Relaxed structures: Y2O3

In Y2O3, every Y atom was replaced by Sc, Ga or La. Each began in the structure of Y2O3, and the atoms and the lattice relaxed within its symmetry.

Sc2O3 (Ia-3), relaxed in PBEsol (VASP):
{"group": "Ia-3", "cell": {"a": 9.807}, "sites": [["O", "48e", 0.0955, 0.1416, 0.631], ["Sc", "8a", 0, 0, 0], ["Sc", "24d", 0, 0.25, 0.2863]]}

Sc2O3 (Ia-3), held on the lattice of Y2O3, relaxed in PBEsol (VASP):
{"group": "Ia-3", "cell": {"a": 10.542}, "sites": [["O", "48e", 0.0968, 0.1293, 0.6361], ["Sc", "8a", 0, 0, 0], ["Sc", "24d", 0, 0.25, 0.3006]]}
